Orthorhombic IrCuIn2 from first principles

IrCuIn2 was built from IrRhIn2 (Pmmm) by replacing Rh by Cu.

r2SCAN: meta-GGA DFT, gave the structure
PBEsol: plane-wave DFT, relaxed for itself

Computing times, on virtual CPUs of a shared AMD EPYC server
Method | k-points | One run
r2SCAN | 12×11×6 | 54 s on 1 CPU
PBEsol | 12×11×6 | 40 s on 1 CPU
HSE06 | 10×9×5 | 41 s on 4 CPUs
One run is the wall time to compute the 4-atom cell from scratch, at fixed geometry with those k-points, plus any analysis of its bands, orbitals and charges, which differs between methods.

The plasma energy is the unscreened one, from the bands' slopes on the Fermi surface, which was sampled on a fine grid of its own, and not on the k-mesh. It is not the plasmon's energy, which is shifted by transitions between bands. Among metals that have been measured, Drude fits to optical data mostly come within 10% of such values for simple and noble metals. They are up to about 40% lower for transition metals and their compounds, and lower still for strongly correlated ones. The mean over directions is a root mean square. Spin-orbit coupling can matter with Ir: in tests on metals with 5d elements, it lowered the plasma energy by 5% typically and 17% at most. The product ρλ of resistivity and mean free path follows from the Fermi surface alone, which was sampled on a fine grid of its own, and not on the k-mesh. It assumes one mean free path λ for all electrons, and gives neither ρ nor λ by itself. The smaller it is, the less resistivity a thin film's or wire's surfaces add. As a guide to real films it is rough: among metals that have been measured, fits to resistivity against thickness match it for some, and are larger for most, at times tenfold. The mean over directions is a harmonic one. Spin-orbit coupling can matter with Ir: in tests on W and Pt, it raised ρλ by 10 to 25%.

The crystal is orthorhombic (Pmmm). Its primitive cell in extended XYZ format, in Å:
4
Lattice="3.1095 0 0 0 3.6642 0 0 0 5.8881" pbc="T T T"
Cu 0 0 0
In 1.555 1.832 1.467
In 1.555 1.832 4.421
Ir 0 0 2.944

At 0 K, PBEsol finds an imaginary vibration in a supercell of 128 atoms, which may only come from too few k-points.

Formation energy (eV/atom): r2SCAN gives −0.030, PBEsol gives 0.022
Volume per atom (Å³): r2SCAN gives 16.77, PBEsol gives 16.51
Drude plasma energy (mean over directions), in eV: r2SCAN gives 5.59, PBEsol gives 5.50
Resistivity times mean free path, ρλ (mean over directions), in 10⁻¹⁶ Ω m²: r2SCAN gives 13.2, PBEsol gives 12.8

It has no band gap in r2SCAN. It has none in HSE06 either.